Relaxed structures: SrFe2P4O14

In SrFe2P4O14, the spins of the Fe atoms were started parallel, alternating in sign from one plane of Fe to the next, or absent. The atoms, the lattice and the sizes of the moments relaxed in each state.

SrFe2P4O14 (P-1), spins ferromagnetic, relaxed in PBEsol (VASP):
{"group": "P-1", "cell": {"a": 4.818, "b": 7.147, "c": 7.856, "alpha": 89.57, "beta": 87.63, "gamma": 72.72}, "sites": [["Fe", "1c", 0, 0.5, 0], ["Fe", "1f", 0.5, 0, 0.5], ["O", "2i", 0.0056, 0.7621, 0.1147], ["O", "2i", 0.1222, 0.1778, 0.5664], ["O", "2i", 0.1851, 0.5657, 0.7923], ["O", "2i", 0.3103, 0.5557, 0.3487], ["O", "2i", 0.317, 0.9046, 0.289], ["O", "2i", 0.3882, 0.3521, 0.0804], ["O", "2i", 0.4103, 0.8048, 0.651], ["P", "2i", 0.1164, 0.7726, 0.2962], ["P", "2i", 0.4637, 0.6192, 0.7547], ["Sr", "1d", 0.5, 0, 0]]}

SrFe2P4O14 (P-1), spins alternating (001) planes, relaxed in PBEsol (VASP):
{"group": "P-1", "cell": {"a": 4.817, "b": 7.138, "c": 7.854, "alpha": 89.49, "beta": 87.59, "gamma": 72.77}, "sites": [["Fe", "1c", 0, 0.5, 0], ["Fe", "1f", 0.5, 0, 0.5], ["O", "2i", 0.0066, 0.7616, 0.1144], ["O", "2i", 0.1236, 0.1789, 0.5667], ["O", "2i", 0.1852, 0.5653, 0.7923], ["O", "2i", 0.3104, 0.5555, 0.3491], ["O", "2i", 0.3153, 0.9053, 0.2893], ["O", "2i", 0.3874, 0.3521, 0.0809], ["O", "2i", 0.4088, 0.8057, 0.6512], ["P", "2i", 0.1158, 0.7724, 0.2963], ["P", "2i", 0.4638, 0.6191, 0.7546], ["Sr", "1d", 0.5, 0, 0]]}

SrFe2P4O14 (P-1), no spin, relaxed in PBEsol (VASP):
{"group": "P-1", "cell": {"a": 4.692, "b": 6.954, "c": 7.553, "alpha": 90.16, "beta": 92.26, "gamma": 106.12}, "sites": [["Fe", "1c", 0, 0.5, 0], ["Fe", "1f", 0.5, 0, 0.5], ["O", "2i", 0.0178, 0.2476, 0.8869], ["O", "2i", 0.1395, 0.8082, 0.4463], ["O", "2i", 0.1808, 0.4397, 0.2109], ["O", "2i", 0.3069, 0.4549, 0.6358], ["O", "2i", 0.3159, 0.0964, 0.6961], ["O", "2i", 0.3776, 0.6426, 0.9262], ["O", "2i", 0.3898, 0.1751, 0.3348], ["P", "2i", 0.111, 0.2362, 0.6922], ["P", "2i", 0.4633, 0.3776, 0.2455], ["Sr", "1d", 0.5, 0, 0]]}
